Relaxed structures: GeSSe

The amount of P in GeSSe was varied, by putting it in place of one S atom (site 1 of 2) in cells of 54, 24 and 12 atoms. In each cell the atoms and the lattice relaxed.

P substituting for S (site 1 of 2) in GeSSe (P3m1), 5.56% P, relaxed in PBE+D3(BJ):
{"group": "R3m", "cell": {"a": 10.506, "c": 34.966}, "sites": [["Ge", "3a", 0, 0, 0.3202], ["Ge", "3a", 0, 0, 0.6528], ["Ge", "3a", 0, 0, 0.9839], ["Ge", "9b", 0.2186, 0.1093, 0.8205], ["Ge", "9b", 0.2214, 0.4427, 0.1536], ["Ge", "9b", 0.2217, 0.4435, 0.819], ["Ge", "18c", 0.0002, 0.3335, 0.9861], ["P", "3a", 0, 0, 0.8601], ["S", "3a", 0, 0, 0.1912], ["S", "3a", 0, 0, 0.5259], ["S", "9b", 0.1062, 0.5531, 0.4458], ["S", "9b", 0.1092, 0.5546, 0.1146], ["S", "9b", 0.1108, 0.5554, 0.78], ["S", "18c", 0.0016, 0.3368, 0.8591], ["Se", "9b", 0.108, 0.554, 0.6073], ["Se", "9b", 0.1105, 0.2209, 0.2753], ["Se", "9b", 0.111, 0.2221, 0.6083], ["Se", "9b", 0.2192, 0.1096, 0.0296], ["Se", "9b", 0.222, 0.444, 0.0306], ["Se", "9b", 0.2222, 0.4443, 0.3637]]}

P substituting for S (site 1 of 2) in GeSSe (P3m1), 12.5% P, relaxed in PBE+D3(BJ):
{"group": "P3m1", "cell": {"a": 7.124, "c": 10.883}, "sites": [["Ge", "1a", 0, 0, 0.6178], ["Ge", "1c", "2/3", "1/3", 0.1278], ["Ge", "3d", 0.0059, 0.5029, 0.6141], ["Ge", "3d", 0.1662, 0.3323, 0.1418], ["P", "1a", 0, 0, 0.2695], ["S", "1b", "1/3", "2/3", 0.0173], ["S", "3d", 0.3326, 0.1663, 0.0095], ["S", "3d", 0.5033, 0.0067, 0.2592], ["Se", "1b", "1/3", "2/3", 0.4719], ["Se", "1c", "2/3", "1/3", 0.7494], ["Se", "3d", 0.1673, 0.3347, 0.7538], ["Se", "3d", 0.3232, 0.1616, 0.4704]]}

P substituting for S (site 1 of 2) in GeSSe (P3m1), 25% P, relaxed in PBE+D3(BJ):
12
Lattice="1.7509 3.0327 -0.0001 1.8687 -3.1007 0.032 -0.2017 0.1174 -22.3188" pbc="T T T"
Se -0.06 0.039 -19.747
Ge 1.721 1.033 -18.216
Se 1.759 -1.011 -16.686
S 1.626 1.076 -13.866
Ge 3.451 0.021 -12.499
S 1.662 -0.968 -11.141
Se 3.482 0.009 -8.282
Ge 1.654 1.064 -6.867
Se 1.507 -0.87 -4.645
P 1.956 0.89 -3.11
Ge 0.011 -0.006 -1.61
S 2.047 -1.181 -0.243
